Al2B2As3P (P-6m2)

Al2B2As3P was built from Al2B2N3P (P-6m2; itself made from BN by substitution) by replacing N by As.

Structure relaxed by PBE+D3(BJ) in the program VASP. Relaxed separately: r2SCAN+D3(BJ) (VASP).

Computing times, on virtual CPUs of a shared server
Method | k-points | One run
PBE+D3(BJ) (VASP) | 12×12×3 | 53 s on 1 CPU
r2SCAN+D3(BJ) (VASP) | 12×12×3 | 3.1 min on 1 CPU
HSE03 (VASP) | 7×7×1 | 3.8 min on 2 CPUs
One run is the wall time to compute the 8-atom cell from scratch, at fixed geometry with those k-points, plus any analysis of its bands, orbitals and charges, which differs between methods.

An atom moved by 0.8 Å as the cell relaxed, so its bonds may not be those that it was built with. A machine-learned potential finds that this structure, once disturbed, distorts and gains at least 225 meV per atom. The density of states is a broadened average over interpolated bands, and can be 20% or more from the value at the Fermi level itself. The formation energy's elemental references include orthorhombic P.

data_Al2B2As3P
_symmetry_space_group_name_H-M 'P-6m2'
_symmetry_Int_Tables_number 187
_cell_length_a 3.381
_cell_length_b 3.381
_cell_length_c 13.747
_cell_angle_alpha 90
_cell_angle_beta 90
_cell_angle_gamma 120
loop_
_atom_site_label
_atom_site_fract_x
_atom_site_fract_y
_atom_site_fract_z
B1 0 0 0
B2 0 0 0.5
As1 0 0 0.212
As2 0.3333 0.6667 0.5
Al1 0.6667 0.3333 0.3191
P1 0.3333 0.6667 0

Property | Method and value
Formation energy (eV/atom) | PBE+D3(BJ) gives 0.401, r2SCAN+D3(BJ) gives 0.374
Volume per atom (Å³) | PBE+D3(BJ) gives 17.01, r2SCAN+D3(BJ) gives 18.56
Density of states at E_F (states/eV per atom) | PBE+D3(BJ) gives 0.39, r2SCAN+D3(BJ) gives 0.28
Highest phonon at Γ (cm⁻¹) | PBE+D3(BJ) gives 819

It has no band gap in PBE+D3(BJ).

At 0 K, PBE+D3(BJ) finds it unstable, with imaginary vibration at the zone centre (down to 350i cm⁻¹). In PBE+D3(BJ) it is unstable against its elements.